Computed properties of SrSeS (Cmmm)

SrSeS was derived from BaO2 (I4/mmm) by replacing Ba by Sr, then replacing O by S, then making a 1 + 1 superlattice of S and Se (110) planes.

How was it computed?
The geometry is from r2SCAN (VASP, 450 eV cutoff) under symmetry constraints. Single-point runs followed with the hybrid HSE06@PBE (GPAW). Values from PBEsol (GPAW) follow a separate relaxation.

Computing times, on virtual CPUs of a shared Intel Xeon server
Method | k-points | One run
r2SCAN (VASP) | 5×5×4 | not given
r2SCAN (GPAW) | 5×5×4 | 88 s on 6 CPUs
PBEsol (GPAW) | 5×5×4 | 63 s on 2 CPUs
GLLB-SC (GPAW) | 5×5×4 | 2.3 min on 2 CPUs
HSE06@PBE (GPAW) | 3×3×2 | 43 s on 2 CPUs
One run is the wall time to compute the 6-atom cell from scratch, at fixed geometry with those k-points, plus any analysis of its bands, orbitals and charges, which differs between methods.

A machine-learned potential finds that this structure, once disturbed, distorts and gains at least 17 meV per atom. The formation energy's elemental references include the S8 molecule.

What does the calculation predict?
Property | Method and value
Band gap (eV) | r2SCAN gives 1.23, HSE06@PBE gives 1.86, PBEsol gives 0.79
Formation energy (eV/atom) | r2SCAN gives −1.485, PBEsol gives −1.283
Volume per atom (Å³) | r2SCAN gives 28.97, PBEsol gives 27.08
Harmonic-mean electron mass (m_e) | r2SCAN gives 0.745, PBEsol gives 0.669

In r2SCAN the gap is indirect; the valence edge is mainly S p and Se p; the conduction edge is mainly Se p.

What is known of its stability?
At 0 K, the machine-learned potential MACE-MPA-0 finds it unstable against strain.

Where are the atoms?
data_SrSeS
_symmetry_space_group_name_H-M 'Cmmm'
_symmetry_Int_Tables_number 65
_cell_length_a 5.825
_cell_length_b 10.244
_cell_length_c 5.826
_cell_angle_alpha 90
_cell_angle_beta 90
_cell_angle_gamma 90
loop_
_atom_site_label
_atom_site_fract_x
_atom_site_fract_y
_atom_site_fract_z
Se1 0 0.3813 0
S1 0 0.1041 0.5
Sr1 0 0 0
Sr2 0 0.5 0.5